Relaxed structures: Hf2TiTe6

One point defect at a time was put into a sheet of Hf2TiTe6: Te vacancy (next to 3 Hf); Ti-on-Te antisite (next to 3 Hf); Hf vacancy. The perfect cell has 27 atoms. Its lattice was held, and the atoms relaxed.

A sheet of Hf2TiTe6, relaxed in r2SCAN:
27
Lattice="2.231 -11.6037 0 8.9337 7.734 0 0 0 16.6097" pbc="T T F"
Te 5.957 -6.876 6.541
Te 5.213 -3.008 6.541
Te 4.47 0.859 6.541
Te 2.911 -9.468 6.617
Te 2.167 -5.6 6.617
Te 8.994 -4.287 6.581
Te 1.423 -1.732 6.617
Te 8.25 -0.419 6.581
Te 7.506 3.449 6.581
Hf 5.183 -9.031 8.296
Ti 1.487 -7.736 8.305
Hf 4.439 -5.163 8.296
Ti 0.744 -3.868 8.305
Hf 7.469 -2.575 8.314
Hf 3.695 -1.295 8.296
Ti 0 0 8.305
Hf 6.726 1.293 8.314
Hf 5.982 5.161 8.314
Te 3.658 -7.318 10.029
Te 2.915 -3.45 10.029
Te 9.741 -2.138 9.993
Te 2.171 0.417 10.029
Te 8.998 1.73 9.993
Te 8.254 5.598 9.993
Te 6.695 -4.729 10.069
Te 5.951 -0.861 10.069
Te 5.208 3.007 10.069

A sheet of Hf2TiTe6, relaxed in PBEsol:
27
Lattice="2.1586 -11.2269 0 8.653 7.4847 0 0 0 16.6097" pbc="T T F"
Te 5.76 -6.654 6.498
Te 8.724 -4.144 6.525
Te 5.04 -2.912 6.498
Te 8.004 -0.401 6.525
Te 4.32 0.831 6.498
Te 7.285 3.341 6.525
Te 2.812 -9.161 6.573
Te 2.092 -5.419 6.573
Te 1.373 -1.676 6.573
Hf 5.017 -8.737 8.307
Ti 1.439 -7.485 8.305
Hf 4.297 -4.995 8.307
Ti 0.72 -3.742 8.305
Hf 7.234 -2.49 8.303
Hf 3.578 -1.252 8.307
Ti 0 0 8.305
Hf 6.514 1.253 8.303
Hf 5.795 4.995 8.303
Te 9.439 -2.066 10.037
Te 8.719 1.676 10.037
Te 8 5.419 10.037
Te 3.527 -7.083 10.085
Te 6.491 -4.573 10.111
Te 2.807 -3.341 10.085
Te 5.772 -0.831 10.111
Te 2.088 0.401 10.085
Te 5.052 2.912 10.111

A neutral Te vacancy (next to 3 Hf) in a sheet of Hf2TiTe6, 27-atom cell, relaxed in r2SCAN:
26
Lattice="2.231 -11.6037 0 8.9337 7.734 0 0 0 16.6097" pbc="T T F"
Te 5.944 -6.964 6.539
Te 8.99 -4.288 6.545
Te 5.168 -2.932 6.539
Te 2.976 -9.482 6.607
Te 2.169 -5.599 6.58
Te 1.478 -1.694 6.607
Te 8.207 -0.38 6.562
Te 7.481 3.396 6.562
Ti 1.491 -7.755 8.234
Hf 4.458 -5.159 8.207
Ti 0.74 -3.848 8.234
Ti 11.123 -3.878 8.301
Hf 7.485 -2.572 8.293
Hf 5.997 5.165 8.293
Hf 4.979 -8.834 8.469
Hf 3.579 -1.553 8.469
Hf 7.033 1.352 8.475
Te 6.69 -4.73 10.029
Te 9.734 -2.137 9.983
Te 5.914 -0.811 9.962
Te 2.213 0.426 9.963
Te 5.192 2.947 9.962
Te 8.247 5.594 9.983
Te 3.587 -7.211 10.118
Te 2.889 -3.577 10.118
Te 9.135 1.756 10.096

A neutral Te vacancy (next to 3 Hf) in a sheet of Hf2TiTe6, 27-atom cell, relaxed in PBEsol:
26
Lattice="2.1586 -11.2269 0 8.653 7.4847 0 0 0 16.6097" pbc="T T F"
Te 5.751 -6.745 6.488
Te 2.096 -5.418 6.539
Te 8.72 -4.144 6.518
Te 4.998 -2.831 6.488
Te 7.962 -0.354 6.519
Te 7.263 3.282 6.519
Te 2.868 -9.163 6.566
Te 1.424 -1.654 6.566
Ti 1.444 -7.495 8.249
Hf 4.313 -4.992 8.221
Ti 0.72 -3.731 8.249
Ti 10.795 -3.745 8.297
Hf 7.223 -2.476 8.278
Hf 5.79 4.978 8.278
Hf 4.85 -8.582 8.447
Hf 3.48 -1.458 8.447
Hf 6.768 1.301 8.458
Te 9.43 -2.068 10.01
Te 5.738 -0.799 10.043
Te 2.125 0.409 10.041
Te 5.032 2.87 10.043
Te 7.99 5.417 10.01
Te 3.477 -6.99 10.138
Te 6.486 -4.574 10.065
Te 2.795 -3.446 10.138
Te 8.839 1.699 10.116

A neutral Ti-on-Te antisite (next to 3 Hf) in a sheet of Hf2TiTe6, 27-atom cell, relaxed in r2SCAN:
27
Lattice="2.231 -11.6037 0 8.9337 7.734 0 0 0 16.6097" pbc="T T F"
Te 5.815 -7.002 6.514
Te 8.956 -4.321 6.487
Te 5.158 -2.96 6.547
Te 2.853 -9.549 6.558
Te 2.149 -5.639 6.573
Te 1.452 -1.71 6.613
Te 8.186 -0.478 6.558
Te 7.516 3.273 6.574
Ti 5.007 2.359 6.932
Hf 5.998 5.188 8.221
Hf 4.383 -5.174 8.27
Ti 11.078 -3.914 8.305
Hf 7.454 -2.642 8.308
Ti 10.407 -0.027 8.29
Ti 9.665 3.821 8.28
Hf 3.632 -1.348 8.366
Hf 4.793 -9.068 8.492
Hf 7.008 1.077 8.575
Te 5.126 2.868 9.722
Te 6.67 -4.832 10.013
Te 2.906 -3.46 10.03
Te 9.703 -2.187 9.991
Te 8.197 5.527 9.955
Te 3.555 -7.211 10.123
Te 5.922 -0.992 10.128
Te 2.083 0.307 10.103
Te 9.159 1.77 10.114

A neutral Ti-on-Te antisite (next to 3 Hf) in a sheet of Hf2TiTe6, 27-atom cell, relaxed in PBEsol:
27
Lattice="2.1586 -11.2269 0 8.653 7.4847 0 0 0 16.6097" pbc="T T F"
Te 8.664 -4.196 6.449
Te 2.686 -9.227 6.487
Te 5.623 -6.83 6.493
Te 2.07 -5.456 6.529
Te 4.999 -2.836 6.485
Te 7.955 -0.456 6.523
Te 1.405 -1.654 6.564
Te 7.277 3.126 6.581
Ti 4.81 2.126 7.003
Hf 7.959 -6.201 8.225
Hf 4.23 -4.984 8.248
Ti 0.762 -3.768 8.277
Ti 10.743 -3.783 8.287
Hf 7.201 -2.55 8.298
Hf 3.593 -1.077 8.265
Ti 10.077 -0.06 8.322
Hf 4.577 -8.805 8.461
Hf 6.84 1.026 8.612
Te 4.929 2.742 9.742
Te 2.844 -3.253 9.991
Te 9.402 -2.114 10.033
Te 7.946 5.35 9.983
Te 6.45 -4.678 10.052
Te 3.466 -6.958 10.165
Te 5.735 -1 10.204
Te 1.972 0.269 10.176
Te 8.912 1.744 10.192

A neutral Hf vacancy in a sheet of Hf2TiTe6, 27-atom cell, relaxed in r2SCAN:
26
Lattice="2.231 -11.6037 0 8.9337 7.734 0 0 0 16.6097" pbc="T T F"
Te 5.968 -6.871 6.533
Te 5.225 -3.009 6.533
Te 4.268 0.821 6.498
Te 2.878 -9.508 6.571
Te 2.223 -5.589 6.602
Te 8.985 -4.289 6.593
Te 1.378 -1.707 6.571
Te 8.278 -0.344 6.735
Te 7.56 3.389 6.735
Ti 1.521 -7.745 8.288
Hf 4.475 -5.156 8.3
Ti 11.126 -3.877 8.308
Ti 0.772 -3.847 8.288
Hf 7.441 -2.52 8.344
Hf 3.698 -1.274 8.281
Hf 2.962 2.555 8.281
Hf 5.976 5.099 8.344
Te 9.111 1.752 9.856
Te 9.76 -2.137 10.006
Te 5.906 -0.841 9.995
Te 2.139 0.411 10.022
Te 5.173 2.971 9.995
Te 8.271 5.604 10.006
Te 3.679 -7.298 10.064
Te 6.697 -4.729 10.101
Te 2.942 -3.462 10.064

A neutral Hf vacancy in a sheet of Hf2TiTe6, 27-atom cell, relaxed in PBEsol:
26
Lattice="2.1586 -11.2269 0 8.653 7.4847 0 0 0 16.6097" pbc="T T F"
Te 4.091 0.787 6.325
Te 5.792 -6.631 6.482
Te 5.079 -2.92 6.482
Te 2.646 -9.127 6.558
Te 8.652 -4.157 6.58
Te 1.231 -1.769 6.558
Te 2.162 -5.405 6.655
Te 7.964 -0.119 6.74
Te 7.352 3.064 6.74
Hf 3.526 -1.213 8.165
Hf 2.825 2.434 8.165
Ti 10.722 -3.759 8.289
Hf 7.202 -2.316 8.315
Hf 5.83 4.821 8.315
Ti 1.506 -7.416 8.428
Hf 4.408 -4.973 8.359
Ti 0.807 -3.781 8.428
Te 5.712 -0.573 9.932
Te 5.092 2.65 9.932
Te 2.055 0.395 9.993
Te 8.803 1.692 10.046
Te 3.664 -7.111 10.104
Te 6.576 -4.557 10.107
Te 2.925 -3.264 10.104
Te 9.425 -2.071 10.056
Te 7.985 5.418 10.056
